BaCaTi2O6 (Cmcm)

BaCaTi2O6 was built from SrCaTi2O6 (Cmcm) by replacing Sr by Ba.

Method
Quantum ESPRESSO relaxed the cell in PBEsol, with GBRV 1.5 ultrasoft PBEsol pseudopotentials, cutoffs of 40 Ry for the orbitals and 320 Ry for the density, and Gaussian smearing of 0.02 eV. That geometry also served for the hybrid HSEsol (VASP). A copy was also relaxed with the machine-learned potential MACE-MPA-0.

Computing times, on virtual CPUs of a shared server
Method | k-points | One run
PBEsol (Quantum ESPRESSO) | 4×4×3 | 3 min on 4 CPUs
LAK (VASP) | 4×4×3 | not given
HSEsol (VASP) | 2×2×2 | not given
MACE-MPA-0 | n/a | under 1 s on 1 CPU
One run is the wall time to compute the 20-atom cell from scratch, at fixed geometry with those k-points, plus any analysis of its bands, orbitals and charges, which differs between methods.

A machine-learned potential finds that this structure, once disturbed, distorts and gains at least 31 meV per atom.

Structure
The crystal is orthorhombic (Cmcm). Its primitive cell in fractional coordinates:
a, b, c = 5.537, 5.537, 7.795 Å; α, β, γ = 90°, 90°, 89.89°
O 0.7533 0.7533 0.5
O 0.7533 0.7533 0
O 0.2467 0.2467 0.5
O 0.2467 0.2467 0
O 0.7336 0.2664 0.5234
O 0.2664 0.7336 0.4766
O 0.7336 0.2664 0.9766
O 0.2664 0.7336 0.0234
O 0.483 0.9664 0.75
O 0.9664 0.483 0.25
O 0.517 0.0336 0.25
O 0.0336 0.517 0.75
Ca 0.4893 0.5107 0.75
Ca 0.5107 0.4893 0.25
Ti 0.5 0 0.5
Ti 0 0.5 0.5
Ti 0.5 0 0
Ti 0 0.5 0
Ba 0.9969 0.0031 0.75
Ba 0.0031 0.9969 0.25

Stability
At 0 K, MACE-MPA-0 finds it unstable, with imaginary vibration at the zone centre (down to 169i cm⁻¹).

Properties
Band gap (eV): PBEsol gives 1.93, HSEsol gives 3.27
Formation energy (eV/atom): PBEsol gives −3.206, MACE-MPA-0 gives −3.216
Volume per atom (Å³): PBEsol gives 11.95, MACE-MPA-0 gives 12.41
Bulk modulus (GPa): MACE-MPA-0 gives 172

In PBEsol the valence edge is mainly O p; the conduction edge is mainly Ti d.